Relaxed structures: Ta2Co3Sn

The outermost plane of Co on both faces of a (10-10) film of Ta2Co3Sn was replaced by Fe, Ni or Ir. The film has 36 atoms in its cell. They relaxed, at the in-plane lattice that an earlier step gave it.

A (10-10) film of Ta2Co3Sn, about 13 Å thick (on the ordered crystal's own axes), relaxed in PBEsol:
36
Lattice="4.9673 0 0 0 7.7602 0 0 0 24.6688" pbc="T T F"
Co 2.484 1.94 6.501
Ta 0 0.66 6.782
Ta 0 3.22 6.782
Co 1.063 5.82 7.514
Co 3.905 5.82 7.514
Sn 2.484 3.905 7.926
Sn 2.484 7.735 7.926
Co 1.184 1.94 8.774
Co 3.784 1.94 8.774
Ta 0 4.36 9.481
Ta 0 7.28 9.481
Co 2.484 5.82 9.584
Co 0 1.94 10.781
Ta 2.484 0.48 10.896
Ta 2.484 3.4 10.896
Co 1.33 5.82 11.599
Co 3.637 5.82 11.599
Sn 0 0 12.334
Sn 0 3.88 12.334
Co 1.33 1.94 13.069
Co 3.637 1.94 13.069
Ta 2.484 4.36 13.773
Ta 2.484 7.28 13.773
Co 0 5.82 13.888
Co 2.484 1.94 15.084
Ta 0 0.48 15.188
Ta 0 3.4 15.188
Co 1.184 5.82 15.894
Co 3.784 5.82 15.894
Sn 2.484 0.025 16.743
Sn 2.484 3.855 16.743
Co 1.063 1.94 17.155
Co 3.905 1.94 17.155
Ta 0 4.54 17.887
Ta 0 7.1 17.887
Co 2.484 5.82 18.168

A (10-10) film of Ta2Co3Sn, about 13 Å thick (on the ordered crystal's own axes), relaxed in r2SCAN:
36
Lattice="4.9673 0 0 0 7.7602 0 0 0 24.6688" pbc="T T F"
Co 2.484 1.94 6.468
Ta 0 0.672 6.726
Ta 0 3.208 6.726
Co 1.056 5.82 7.486
Co 3.911 5.82 7.486
Sn 2.484 3.907 7.899
Sn 2.484 7.733 7.899
Co 1.187 1.94 8.757
Co 3.781 1.94 8.757
Ta 0 4.36 9.464
Ta 0 7.28 9.464
Co 2.484 5.82 9.566
Co 0 1.94 10.771
Ta 2.484 0.482 10.882
Ta 2.484 3.398 10.882
Co 1.327 5.82 11.586
Co 3.64 5.82 11.586
Sn 0 0 12.334
Sn 0 3.88 12.334
Co 1.327 1.94 13.082
Co 3.64 1.94 13.082
Ta 2.484 4.362 13.787
Ta 2.484 7.278 13.787
Co 0 5.82 13.898
Co 2.484 1.94 15.103
Ta 0 0.48 15.204
Ta 0 3.4 15.204
Co 1.187 5.82 15.912
Co 3.781 5.82 15.912
Sn 2.484 0.027 16.77
Sn 2.484 3.853 16.77
Co 1.056 1.94 17.183
Co 3.911 1.94 17.183
Ta 0 4.552 17.942
Ta 0 7.088 17.942
Co 2.484 5.82 18.201

A (10-10) film of Ta2Co3Sn, about 13 Å thick (on the ordered crystal's own axes), with Fe for the outermost Co, spin-polarized, relaxed in PBEsol (doubtful):
36
Lattice="4.9673 0 0 0 7.7602 0 0 0 24.6673" pbc="T T F"
Fe 2.484 1.94 6.307
Ta 0 0.62 6.8
Ta 0 3.26 6.8
Co 1.071 5.82 7.494
Co 3.896 5.82 7.494
Sn 2.484 3.888 7.923
Sn 2.484 7.752 7.923
Co 1.177 1.94 8.772
Co 3.791 1.94 8.772
Ta 0 4.358 9.484
Ta 0 7.282 9.484
Co 2.484 5.82 9.578
Co 0 1.94 10.781
Ta 2.484 0.474 10.886
Ta 2.484 3.407 10.886
Co 1.329 5.82 11.594
Co 3.638 5.82 11.594
Sn 0 0 12.334
Sn 0 3.88 12.334
Co 1.329 1.94 13.073
Co 3.638 1.94 13.073
Ta 2.484 4.354 13.781
Ta 2.484 7.287 13.781
Co 0 5.82 13.886
Co 2.484 1.94 15.089
Ta 0 0.478 15.183
Ta 0 3.402 15.183
Co 1.177 5.82 15.896
Co 3.791 5.82 15.896
Sn 2.484 0.008 16.744
Sn 2.484 3.872 16.744
Co 1.071 1.94 17.173
Co 3.896 1.94 17.173
Ta 0 4.5 17.867
Ta 0 7.14 17.867
Fe 2.484 5.82 18.36

A (10-10) film of Ta2Co3Sn, about 13 Å thick (on the ordered crystal's own axes), with Fe for the outermost Co, spin-polarized, relaxed in r2SCAN (doubtful):
36
Lattice="4.9673 0 0 0 7.7602 0 0 0 24.6673" pbc="T T F"
Fe 2.484 1.94 6.056
Ta 0 0.637 6.652
Ta 0 3.243 6.652
Co 1.054 5.82 7.268
Co 3.913 5.82 7.268
Sn 2.484 0.015 7.827
Sn 2.484 3.865 7.827
Co 1.163 1.94 8.745
Co 3.804 1.94 8.745
Ta 0 4.401 9.408
Ta 0 7.239 9.408
Co 2.484 5.82 9.502
Co 0 1.94 10.725
Ta 2.484 0.545 10.851
Ta 2.484 3.335 10.851
Co 1.357 5.82 11.52
Co 3.611 5.82 11.52
Sn 0 0 12.334
Sn 0 3.88 12.334
Co 1.357 1.94 13.148
Co 3.611 1.94 13.148
Ta 2.484 4.425 13.816
Ta 2.484 7.215 13.816
Co 0 5.82 13.943
Co 2.484 1.94 15.165
Ta 0 0.521 15.259
Ta 0 3.359 15.259
Co 1.163 5.82 15.922
Co 3.804 5.82 15.922
Sn 2.484 3.895 16.84
Sn 2.484 7.745 16.84
Co 1.054 1.94 17.399
Co 3.913 1.94 17.399
Ta 0 4.518 18.015
Ta 0 7.123 18.015
Fe 2.484 5.82 18.611

A (10-10) film of Ta2Co3Sn, about 13 Å thick (on the ordered crystal's own axes), with Ni for the outermost Co, relaxed in PBEsol:
36
Lattice="4.9673 0 0 0 7.7602 0 0 0 24.6673" pbc="T T F"
Ni 2.484 1.94 6.491
Ta 0 0.648 6.811
Ta 0 3.232 6.811
Co 1.067 5.82 7.505
Co 3.9 5.82 7.505
Sn 2.484 3.904 7.928
Sn 2.484 7.737 7.928
Co 1.179 1.94 8.77
Co 3.788 1.94 8.77
Ta 0 4.362 9.482
Ta 0 7.278 9.482
Co 2.484 5.82 9.582
Co 0 1.94 10.773
Ta 2.484 0.475 10.9
Ta 2.484 3.405 10.9
Co 1.33 5.82 11.601
Co 3.637 5.82 11.601
Sn 0 0 12.334
Sn 0 3.88 12.334
Co 1.33 1.94 13.067
Co 3.637 1.94 13.067
Ta 2.484 4.356 13.768
Ta 2.484 7.285 13.768
Co 0 5.82 13.894
Co 2.484 1.94 15.085
Ta 0 0.482 15.186
Ta 0 3.398 15.186
Co 1.179 5.82 15.897
Co 3.788 5.82 15.897
Sn 2.484 0.024 16.739
Sn 2.484 3.857 16.739
Co 1.067 1.94 17.162
Co 3.9 1.94 17.162
Ta 0 4.528 17.857
Ta 0 7.112 17.857
Ni 2.484 5.82 18.177

A (10-10) film of Ta2Co3Sn, about 13 Å thick (on the ordered crystal's own axes), with Ni for the outermost Co, relaxed in r2SCAN:
36
Lattice="4.9673 0 0 0 7.7602 0 0 0 24.6673" pbc="T T F"
Ni 2.484 1.94 6.46
Ta 0 0.659 6.755
Ta 0 3.222 6.755
Co 1.061 5.82 7.477
Co 3.906 5.82 7.477
Sn 2.484 3.906 7.903
Sn 2.484 7.734 7.903
Co 1.181 1.94 8.749
Co 3.786 1.94 8.749
Ta 0 4.362 9.468
Ta 0 7.279 9.468
Co 2.484 5.82 9.566
Co 0 1.94 10.76
Ta 2.484 0.478 10.887
Ta 2.484 3.402 10.887
Co 1.328 5.82 11.589
Co 3.64 5.82 11.589
Sn 0 0 12.334
Sn 0 3.88 12.334
Co 1.328 1.94 13.079
Co 3.64 1.94 13.079
Ta 2.484 4.358 13.781
Ta 2.484 7.282 13.781
Co 0 5.82 13.907
Co 2.484 1.94 15.101
Ta 0 0.482 15.199
Ta 0 3.398 15.199
Co 1.181 5.82 15.918
Co 3.786 5.82 15.918
Sn 2.484 0.026 16.764
Sn 2.484 3.854 16.764
Co 1.061 1.94 17.19
Co 3.906 1.94 17.19
Ta 0 4.539 17.913
Ta 0 7.102 17.913
Ni 2.484 5.82 18.208

A (10-10) film of Ta2Co3Sn, about 13 Å thick (on the ordered crystal's own axes), with Ir for the outermost Co, relaxed in PBEsol:
36
Lattice="4.9673 0 0 0 7.7602 0 0 0 24.6673" pbc="T T F"
Ir 2.484 1.94 6.353
Ta 0 0.644 6.712
Ta 0 3.236 6.712
Co 1.058 5.82 7.503
Co 3.909 5.82 7.503
Sn 2.484 3.928 7.974
Sn 2.484 7.713 7.974
Co 1.178 1.94 8.752
Co 3.789 1.94 8.752
Ta 0 4.359 9.477
Ta 0 7.281 9.477
Co 2.484 5.82 9.611
Co 0 1.94 10.762
Ta 2.484 0.481 10.9
Ta 2.484 3.399 10.9
Co 1.331 5.82 11.616
Co 3.636 5.82 11.616
Sn 0 0 12.334
Sn 0 3.88 12.334
Co 1.331 1.94 13.051
Co 3.636 1.94 13.051
Ta 2.484 4.361 13.768
Ta 2.484 7.279 13.768
Co 0 5.82 13.906
Co 2.484 1.94 15.056
Ta 0 0.479 15.19
Ta 0 3.401 15.19
Co 1.178 5.82 15.915
Co 3.789 5.82 15.915
Sn 2.484 0.048 16.694
Sn 2.484 3.833 16.694
Co 1.058 1.94 17.164
Co 3.909 1.94 17.164
Ta 0 4.525 17.955
Ta 0 7.116 17.955
Ir 2.484 5.82 18.315

A (10-10) film of Ta2Co3Sn, about 13 Å thick (on the ordered crystal's own axes), with Ir for the outermost Co, relaxed in r2SCAN:
36
Lattice="4.9673 0 0 0 7.7602 0 0 0 24.6673" pbc="T T F"
Ir 2.484 1.94 6.318
Ta 0 0.652 6.657
Ta 0 3.228 6.657
Co 1.053 5.82 7.473
Co 3.915 5.82 7.473
Sn 2.484 3.928 7.947
Sn 2.484 7.712 7.947
Co 1.182 1.94 8.737
Co 3.786 1.94 8.737
Ta 0 4.358 9.462
Ta 0 7.282 9.462
Co 2.484 5.82 9.591
Co 0 1.94 10.753
Ta 2.484 0.482 10.886
Ta 2.484 3.398 10.886
Co 1.328 5.82 11.601
Co 3.639 5.82 11.601
Sn 0 0 12.334
Sn 0 3.88 12.334
Co 1.328 1.94 13.066
Co 3.639 1.94 13.066
Ta 2.484 4.362 13.781
Ta 2.484 7.278 13.781
Co 0 5.82 13.915
Co 2.484 1.94 15.077
Ta 0 0.478 15.205
Ta 0 3.402 15.205
Co 1.182 5.82 15.93
Co 3.786 5.82 15.93
Sn 2.484 0.048 16.721
Sn 2.484 3.832 16.721
Co 1.053 1.94 17.195
Co 3.915 1.94 17.195
Ta 0 4.532 18.01
Ta 0 7.108 18.01
Ir 2.484 5.82 18.349
